Computed properties of CdSnBi2 (P4/mmm)

The starting structure is a calculated one from the Alexandria database (agm001124861).

Method
r2SCAN: meta-GGA DFT (VASP), gave the structure
HSE06: hybrid DFT (VASP), at the r2SCAN geometry
PBEsol: plane-wave DFT (GPAW), relaxed for itself
RPA@r2SCAN: random-phase approximation (VASP), at the r2SCAN geometry

Computing times, on virtual CPUs of a shared Intel Xeon server
Method | k-points | One run
r2SCAN (VASP) | 9×9×5 | not given
r2SCAN (GPAW) | 9×9×5 | 1.9 min on 4 CPUs
PBEsol (GPAW) | 9×9×5 | 78 s on 2 CPUs
LAK (VASP) | 9×9×5 | not given
MN15-L (VASP) | 9×9×5 | not given
HSE06 (VASP) | 10×10×6 | not given
RPA@r2SCAN (VASP) | n/a | not given
One run is the wall time to compute the 4-atom cell from scratch, at fixed geometry with those k-points, plus any analysis of its bands, orbitals and charges, which differs between methods. HSE06 (VASP) takes its exact exchange from every second k-point along each axis. The RPA's time for a cell covers about twenty starts of its program, on the primitive cell and several k-meshes, which count as one run.

A machine-learned potential finds that this structure, once disturbed, distorts and gains at least 38 meV per atom. The RPA's numerical error is about 5 meV per atom in a crystal with a clear gap and 15 in one without, or at times three times that, so it doesn't resolve smaller differences. The Fermi velocity is from interpolated bands, which at times puts it 10 to 20% too low. HSE06 tends to make a metal's bands too wide and its moments too large, so a GGA is often nearer to measurement. The density of states is a broadened average over interpolated bands, and can be 20% or more from the value at the Fermi level itself.

Structure
The crystal is tetragonal, P4/mmm (No. 123), with a = 4.086 Å, c = 6.871 Å. Its sites are Cd 1a (0, 0, 0); Sn 1b (0, 0, 1/2); Bi 2h (1/2, 1/2, 0.238).

Properties
Method | Formation energy (eV/atom) | Volume per atom (Å³) | Density of states at E_F (states/eV per atom) | Mean Fermi velocity (10⁵ m/s)
r2SCAN | 0.198 | 28.68 | 0.51 | 8.4
HSE06 | n/a | n/a | 0.44 | 10.6
PBEsol | 0.083 | 27.44 | 0.56 | 8.5
RPA@r2SCAN | 0.127 | n/a | n/a | n/a

It has no band gap in r2SCAN. It has none in HSE06 either.

Stability
At 0 K, the machine-learned potential PET-OMat-S finds it unstable, with imaginary vibration in a supercell of 16 atoms (down to 28i cm⁻¹). In r2SCAN it is unstable against its elements.